Relaxed structures: Au4AgIn

In Au4AgIn, a fraction x of the In atoms was replaced by Sn. Every composition used one cell of 12 atoms with 2 of these sites, and the atoms and the lattice relaxed.

Au4AgIn (C2/m), relaxed in N12 (VASP):
{"group": "C2/m", "cell": {"a": 5.067, "b": 8.815, "c": 5.085, "beta": 108.86}, "sites": [["Ag", "2a", 0, 0, 0], ["Au", "4g", 0, 0.3334, 0], ["Au", "4h", 0, 0.1654, 0.5], ["In", "2d", 0, 0.5, 0.5]]}

Au8Ag2InSn (C2/m), relaxed in PBEsol (VASP):
{"group": "C2/m", "cell": {"a": 9.698, "b": 8.762, "c": 5.071, "beta": 100.05}, "sites": [["Ag", "4i", 0.2497, 0, 0.253], ["Au", "4g", 0, 0.1635, 0], ["Au", "4h", 0, 0.3339, 0.5], ["Au", "8j", 0.2488, 0.1674, 0.7505], ["In", "2c", 0, 0, 0.5], ["Sn", "2b", 0, 0.5, 0]]}

Au8Ag2InSn (C2/m), relaxed in N12 (VASP):
{"group": "C2/m", "cell": {"a": 9.778, "b": 8.805, "c": 5.112, "beta": 100.01}, "sites": [["Ag", "4i", 0.2499, 0, 0.2524], ["Au", "4g", 0, 0.1637, 0], ["Au", "4h", 0, 0.3339, 0.5], ["Au", "8j", 0.249, 0.1673, 0.7503], ["In", "2c", 0, 0, 0.5], ["Sn", "2b", 0, 0.5, 0]]}

Au4AgSn (C2/m), relaxed in r2SCAN (VASP):
{"group": "C2/m", "cell": {"a": 5.129, "b": 8.935, "c": 5.073, "beta": 108.35}, "sites": [["Ag", "2a", 0, 0, 0], ["Au", "4g", 0, 0.3322, 0], ["Au", "4h", 0, 0.1643, 0.5], ["Sn", "2d", 0, 0.5, 0.5]]}

Au4AgSn (C2/m), relaxed in PBEsol (VASP):
{"group": "C2/m", "cell": {"a": 5.087, "b": 8.829, "c": 5.037, "beta": 109.27}, "sites": [["Ag", "2a", 0, 0, 0], ["Au", "4g", 0, 0.3316, 0], ["Au", "4h", 0, 0.1643, 0.5], ["Sn", "2d", 0, 0.5, 0.5]]}

Au4AgSn (C2/m), relaxed in N12 (VASP):
{"group": "C2/m", "cell": {"a": 5.111, "b": 8.892, "c": 5.062, "beta": 108.77}, "sites": [["Ag", "2a", 0, 0, 0], ["Au", "4g", 0, 0.3319, 0], ["Au", "4h", 0, 0.1645, 0.5], ["Sn", "2d", 0, 0.5, 0.5]]}
